Magnetic moments of Li4NiSi2O7 (Cc)

The starting structure is Materials Project mp-767687.

VASP relaxed the atoms and the lattice in PBE+U, with PBE PAW potentials (Li_sv, O, Si, Ni_pv), a 520 eV cutoff, Gaussian smearing of 0.05 eV, U = 6.2 eV on Ni d and 5×5×3 k-points along the computed cell's own vectors. r2SCAN was run once at that geometry, with no U, from the same starting spins. The spins are collinear and spin–orbit coupling is left out, so no moment has an orbital part. An atom's moment is the part within a sphere round it, so the atoms' moments needn't add up to the cell's. In a test, such moments on V to Ni lay typically 0.2 to 0.4 μB from measured ordered moments. In a test, a search of spin orders like the one below ended with antiparallel spins for three in four known antiferromagnets, and with parallel ones for seven in eight ferromagnets.

Computing times, on virtual CPUs of a shared Intel Xeon server
Method | k-points | Work | Runs | Total CPU time
PBE+U (VASP) | 5×5×3 | 1 cell of 28 atoms, relaxed | 4 | 5.4 h
r2SCAN (VASP) | 5×5×3 | 1 cell of 28 atoms, fixed geometry | 1 | 1.9 h
A total includes any relaxation, mostly from another method's geometry, and further runs for band edges, spin states, other properties or references, whose cells and meshes can differ.

The PBE+U formation energy is against the pure elements, each relaxed by the same method but with no U on Ni. It includes the fitted corrections of Wang et al. (2021) that the Materials Project uses: −0.687 eV for each O and −2.541 eV for each Ni. In a test on known compounds, such values lay typically 0.05 eV per atom from measured enthalpies, and over 0.18 in one case of ten. It doesn't show whether the crystal is stable against other compounds.

The crystal is monoclinic, Cc (No. 9), with a = 13.287 Å, b = 5.461 Å, c = 8.015 Å, β = 95.6°. These and the sites are of the conventional cell, and the computed one has 28 atoms.

Element | Site | Position | Spin moment in PBE+U (μB) | Spin moment in r2SCAN (μB)
Li | 4a | 0.4241, 0.1585, 0.6242 | 0.00 | 0.00
Li | 4a | 0.2917, 0.1730, 0.9038 | 0.00 | 0.00
Li | 4a | 0.2223, 0.6468, 0.0528 | 0.00 | 0.00
Li | 4a | 0.4957, 0.6879, 0.4768 | 0.00 | 0.00
O | 4a | 0.4723, 0.3093, 0.3986 | 0.00 | 0.01
O | 4a | 0.3899, 0.1815, 0.0941 | 0.00 | 0.00
O | 4a | 0.3383, 0.6172, 0.2276 | 0.00 | 0.00
O | 4a | 0.2735, 0.1909, 0.3534 | 0.03 | 0.06
O | 4a | 0.1664, 0.6894, 0.4851 | 0.03 | 0.05
O | 4a | 0.1091, 0.1906, 0.6654 | 0.02 | 0.03
O | 4a | 0.0471, 0.3783, 0.2943 | 0.03 | 0.05
Si | 4a | 0.3634, 0.3294, 0.2599 | 0.00 | 0.00
Si | 4a | 0.0754, 0.6666, 0.3324 | 0.00 | 0.00
Ni | 4a | 0.1464, 0.1601, 0.2019 | 1.80 | 1.69

Property | Method and value
Net spin moment of the 28-atom cell | PBE+U gives 4.00 μB, r2SCAN gives 4.00 μB
Formation energy | PBE+U gives −2.644 eV/atom
Volume | PBE+U gives 10.33 Å³ per atom

In PBE+U the state given has parallel spins, and a gap at the computed k-points. Its spins started with sizes of 3 μB on Ni. The crystal was first relaxed from a start with parallel spins, and one other pattern of signs was then tried at that geometry. The first state is the one given. The other had antiparallel spins that cancel, and lay within 1 meV per atom of Ni of it, above or below. So small a difference leaves the true order open. The relaxation kept the symmetry of the atoms and their starting spins. Any distortions of under 0.02 Å were then averaged out.